Relaxed structures: Mg2Pb5S7

In Mg2Pb5S7, one S atom in 21 (site 1 of 4) was replaced by P or Sb. All runs used one cell of 42 atoms, in which the atoms and the lattice relaxed.

Mg2Pb5S7 (started in C2/m), relaxed in HSE12s:
{"group": "R-3m", "cell": {"a": 4.042, "c": 70.704}, "sites": [["Mg", "6c", 0, 0, 0.1465], ["Pb", "3a", 0, 0, 0], ["Pb", "6c", 0, 0, 0.2827], ["Pb", "6c", 0, 0, 0.4346], ["S", "3b", 0, 0, 0.5], ["S", "6c", 0, 0, 0.076], ["S", "6c", 0, 0, 0.2061], ["S", "6c", 0, 0, 0.3586]]}

Mg2Pb5S7 (started in C2/m), relaxed in HSE06:
{"group": "R-3m", "cell": {"a": 4.047, "c": 70.796}, "sites": [["Mg", "6c", 0, 0, 0.1465], ["Pb", "3a", 0, 0, 0], ["Pb", "6c", 0, 0, 0.2827], ["Pb", "6c", 0, 0, 0.4346], ["S", "3b", 0, 0, 0.5], ["S", "6c", 0, 0, 0.076], ["S", "6c", 0, 0, 0.206], ["S", "6c", 0, 0, 0.3587]]}

P substituting for S (site 1 of 4) in Mg2Pb5S7 (C2/m), 1 in 21, relaxed in r2SCAN:
42
Lattice="0.0003 -6.9891 0.0014 -6.0523 -3.4943 0.0028 -2.0092 -1.16 -23.7758" pbc="T T T"
Mg -4.03 -9.314 -22.311
Mg -6.046 -5.82 -22.321
Mg -2.011 -5.823 -22.312
S -4.029 -6.983 -20.989
S -6.044 -3.492 -20.989
S -2.012 -3.491 -20.993
Pb -6.047 -8.149 -19.09
Pb -4.03 -4.656 -19.09
Pb -2.011 -1.162 -19.093
S -4.029 -9.314 -17.33
S -6.045 -5.82 -17.334
S -2.011 -5.822 -17.331
Pb -6.046 -10.479 -15.471
Pb -4.028 -6.986 -15.472
Pb -2.009 -3.49 -15.473
S -6.048 -8.151 -13.728
S -4.025 -4.653 -13.735
S -2.012 -1.162 -13.731
Pb -4.028 -9.313 -11.851
Pb -2.009 -5.822 -11.852
Pb -6.047 -5.821 -11.847
S -6.05 -10.479 -10.125
S -4.03 -6.989 -10.127
S -2.005 -3.488 -10.145
Pb -6.048 -8.15 -8.217
Pb -4.026 -4.654 -8.226
Pb -2.012 -1.163 -8.22
S -6.014 -5.802 -6.543
S -2.04 -5.817 -6.526
S -4.04 -2.353 -6.526
Pb -4.034 -6.914 -4.578
Pb -5.987 -3.531 -4.578
Pb -2.082 -3.532 -4.576
P -4.039 -4.662 -2.902
S -6.053 -8.161 -2.808
S -2.023 -8.151 -2.81
Mg -4.038 -9.281 -1.417
Mg -6.074 -5.837 -1.417
Mg -1.986 -5.846 -1.418
S -4.038 -6.99 -0.008
S -2.024 -3.498 -0.019
S -0.003 -0.002 -0.011

P substituting for S (site 1 of 4) in Mg2Pb5S7 (C2/m), 1 in 21, relaxed in PBEsol:
42
Lattice="0.0007 -6.9293 0.0012 -5.9999 -3.464 0.0025 -1.9926 -1.1505 -23.4625" pbc="T T T"
Mg -3.996 -9.235 -22.029
Mg -5.994 -5.77 -22.04
Mg -1.994 -5.773 -22.031
S -3.993 -6.923 -20.697
S -5.992 -3.462 -20.697
S -1.993 -3.461 -20.701
Pb -5.995 -8.08 -18.843
Pb -3.995 -4.617 -18.845
Pb -1.995 -1.153 -18.846
S -3.994 -9.234 -17.087
S -5.993 -5.77 -17.09
S -1.993 -5.772 -17.089
Pb -3.994 -6.926 -15.275
Pb -5.995 -3.46 -15.275
Pb -1.993 -3.461 -15.277
S -5.995 -8.081 -13.531
S -3.991 -4.614 -13.535
S -1.995 -1.152 -13.534
Pb -3.994 -9.234 -11.704
Pb -5.994 -5.77 -11.702
Pb -1.993 -5.772 -11.705
S -3.996 -6.927 -9.973
S -5.997 -3.462 -9.973
S -1.99 -3.459 -9.99
Pb -5.996 -8.08 -8.126
Pb -3.99 -4.613 -8.13
Pb -1.995 -1.154 -8.129
S -5.974 -5.759 -6.435
S -2.012 -5.776 -6.418
S -4.007 -2.319 -6.418
Pb -3.999 -6.858 -4.541
Pb -5.938 -3.499 -4.541
Pb -2.058 -3.498 -4.541
P -4.004 -4.621 -2.851
S -6.002 -8.09 -2.782
S -2.006 -8.083 -2.783
Mg -4.003 -9.203 -1.422
Mg -6.02 -5.786 -1.423
Mg -1.971 -5.795 -1.423
S -4.002 -6.932 0
S -0.003 -6.93 -0.001
S -2.005 -3.468 -0.011

P substituting for S (site 1 of 4) in Mg2Pb5S7 (C2/m), 1 in 21, relaxed in HSE06:
42
Lattice="0 -6.9832 0.0001 -6.0476 -3.4916 0.0002 -2.0154 -1.1636 -23.7137" pbc="T T T"
Mg -6.047 -5.819 -22.257
Mg -2.015 -5.819 -22.248
Mg -4.032 -2.327 -22.248
S -4.032 -6.982 -20.951
S -6.047 -3.493 -20.951
S -2.015 -3.491 -20.951
Pb -6.047 -8.146 -19.042
Pb -4.032 -4.655 -19.043
Pb -2.015 -1.164 -19.042
S -6.048 -5.819 -17.302
S -2.015 -5.82 -17.3
S -4.032 -2.327 -17.3
Pb -4.031 -6.983 -15.432
Pb -6.047 -3.491 -15.432
Pb -2.016 -3.492 -15.433
S -6.047 -8.147 -13.701
S -4.031 -4.655 -13.701
S -2.016 -1.164 -13.701
Pb -6.047 -5.819 -11.821
Pb -2.016 -5.819 -11.822
Pb -4.031 -2.328 -11.822
S -6.049 -10.474 -10.099
S -4.031 -6.985 -10.099
S -2.014 -3.49 -10.101
Pb -6.047 -8.147 -8.206
Pb -4.032 -4.655 -8.185
Pb -2.016 -1.164 -8.207
S -6.029 -5.809 -6.503
S -2.033 -5.81 -6.501
S -4.032 -2.348 -6.501
Pb -4.032 -6.904 -4.558
Pb -5.979 -3.531 -4.558
Pb -2.084 -3.531 -4.559
P -4.032 -4.655 -2.885
S -6.047 -8.148 -2.822
S -2.016 -1.163 -2.822
Mg -4.032 -9.277 -1.406
Mg -6.076 -5.835 -1.406
Mg -1.987 -5.836 -1.406
S -4.032 -6.983 -0.03
S -6.047 -3.492 -0.03
S -2.017 -3.492 -0.031

Sb substituting for S (site 1 of 4) in Mg2Pb5S7 (C2/m), 1 in 21, spin-polarized, relaxed in r2SCAN:
42
Lattice="-0.0338 -7.0386 0.018 -6.1463 -3.5486 0.0361 -1.9434 -1.122 -23.7779" pbc="T T T"
S -4.073 -4.691 -23.729
S -6.287 -8.288 -23.576
S -2.148 -1.261 -23.612
Mg -6.136 -5.882 -22.291
Mg -4.139 -9.38 -22.222
Mg -2.054 -5.894 -22.24
S -4.146 -7.028 -20.889
S -6.133 -3.586 -20.889
S -2.08 -3.541 -20.863
Pb -4.102 -4.708 -19.057
Pb -2.034 -1.188 -19.059
Pb -6.166 -8.226 -19.023
S -6.151 -5.891 -17.262
S -2.041 -5.866 -17.261
S -4.109 -9.383 -17.243
Pb -4.079 -7.038 -15.458
Pb -2.026 -3.509 -15.477
Pb -6.142 -10.562 -15.44
S -6.121 -8.218 -13.675
S -2.039 -8.192 -13.693
S -4.05 -4.678 -13.691
Pb -6.089 -5.855 -11.865
Pb -2.004 -5.832 -11.89
Pb -4.027 -2.328 -11.89
S -1.964 -3.474 -10.161
S -4.05 -7.015 -10.107
S -6.074 -3.51 -10.107
Pb -6.069 -8.177 -8.285
Pb -4.007 -4.653 -8.284
Pb -1.944 -1.128 -8.321
S -6.002 -5.805 -6.596
S -4.051 -9.357 -6.519
S -1.99 -5.829 -6.537
Pb -3.989 -6.952 -4.727
Pb -5.989 -3.488 -4.727
Pb -1.968 -3.476 -4.659
S -6.056 -8.185 -2.801
S -1.978 -8.152 -2.819
Sb -4.014 -4.657 -2.705
Mg -3.962 -8.993 -1.479
Mg -1.63 -5.935 -1.497
Mg -0.176 -2.441 -1.288

Sb substituting for S (site 1 of 4) in Mg2Pb5S7 (C2/m), 1 in 21, spin-polarized, relaxed in PBEsol:
42
Lattice="0.0021 -6.9789 0.0024 -6.0407 -3.4876 0.0049 -1.9993 -1.1544 -23.5169" pbc="T T T"
S -6.034 -8.146 -23.415
S -2.013 -8.134 -23.418
S -4.017 -4.646 -23.437
Mg -6.032 -5.809 -22.056
Mg -4.019 -9.296 -22.01
Mg -2.002 -5.814 -22.012
S -4.026 -6.964 -20.68
S -6.029 -3.495 -20.68
S -1.996 -3.479 -20.686
Pb -6.032 -8.131 -18.852
Pb -4.022 -4.649 -18.855
Pb -2.002 -1.161 -18.857
S -4.016 -9.298 -17.095
S -6.03 -5.808 -17.104
S -2.002 -5.811 -17.098
Pb -6.029 -10.459 -15.308
Pb -4.014 -6.974 -15.31
Pb -2.004 -3.484 -15.313
S -6.031 -8.136 -13.562
S -4.014 -4.644 -13.572
S -2.005 -1.157 -13.567
Pb -6.028 -5.807 -11.763
Pb -2.002 -5.809 -11.768
Pb -4.017 -2.319 -11.768
S -4.019 -6.973 -10.03
S -6.034 -3.484 -10.03
S -1.997 -3.48 -10.048
Pb -6.03 -8.133 -8.221
Pb -4.011 -4.642 -8.208
Pb -2.002 -1.158 -8.226
S -6.002 -5.792 -6.522
S -2.026 -5.812 -6.494
S -4.031 -2.339 -6.494
Pb -4.019 -6.972 -4.666
Pb -6.032 -3.485 -4.666
Pb -2.005 -3.485 -4.66
S -6.041 -8.146 -2.81
S -2.017 -8.14 -2.812
Sb -4.027 -4.652 -2.737
Mg -4.025 -9.035 -1.392
Mg -1.779 -5.95 -1.395
Mg -0.221 -2.455 -1.391
